Sn2GeS2Se4 (Cm)

The starting structure is that of SnSe2 (P-3m1), with 1/3 of the Sn replaced by Ge and 1/3 of the Se replaced by S in one ordered arrangement.

We optimised the atoms and lattice with plane-wave PBE+D3(BJ) in VASP, keeping the symmetry. We then ran the hybrid HSE06@PBE (GPAW) on the result. For comparison we relaxed it with the machine-learned potential PET-MAD-S 1.6+D3(BJ).

Computing times, on virtual CPUs of a shared server
Method | k-points | One run
PBE+D3(BJ) (VASP) | 6×4×6 | not given
r2SCAN+D3(BJ) (VASP) | 6×4×6 | not given
HSE06@PBE (GPAW) | 4×2×4 | 8.7 min on 2 CPUs
PET-MAD-S 1.6+D3(BJ) | n/a | under 1 s on 1 CPU
One run is the wall time to compute the 9-atom cell from scratch, at fixed geometry with those k-points, plus any analysis of its bands, orbitals and charges, which differs between methods.

The HSE06@PBE k-mesh misses a band edge, which was reached by a step of 0.27 eV along the PBE+D3(BJ) bands. The formation energy's elemental references include the S8 molecule.

data_Sn2GeS2Se4
_symmetry_space_group_name_H-M 'Cm'
_symmetry_Int_Tables_number 8
_cell_length_a 19.263
_cell_length_b 3.712
_cell_length_c 5.889
_cell_angle_alpha 90
_cell_angle_beta 90.49
_cell_angle_gamma 90
loop_
_atom_site_label
_atom_site_fract_x
_atom_site_fract_y
_atom_site_fract_z
S1 0.7816 0 0.2404
S2 0.1134 0 0.2536
Ge1 0.3319 0 0.0043
Se1 0.4387 0 0.2762
Se2 0.555 0 0.7307
Se3 0.8834 0 0.748
Se4 0.2277 0 0.735
Sn1 0.9992 0 0.0071
Sn2 0.6691 0 0.0046

Band gap (eV): PBE+D3(BJ) gives 0.21, HSE06@PBE gives 0.78
Formation energy (eV/atom): PBE+D3(BJ) gives −0.327, PET-MAD-S 1.6+D3(BJ) gives −0.378
Volume per atom (Å³): PBE+D3(BJ) gives 23.39, PET-MAD-S 1.6+D3(BJ) gives 23.85
Bulk modulus (GPa): PET-MAD-S 1.6+D3(BJ) gives 38

At 0 K, PET-MAD-S 1.6+D3(BJ) finds no imaginary vibration in a supercell of 72 atoms.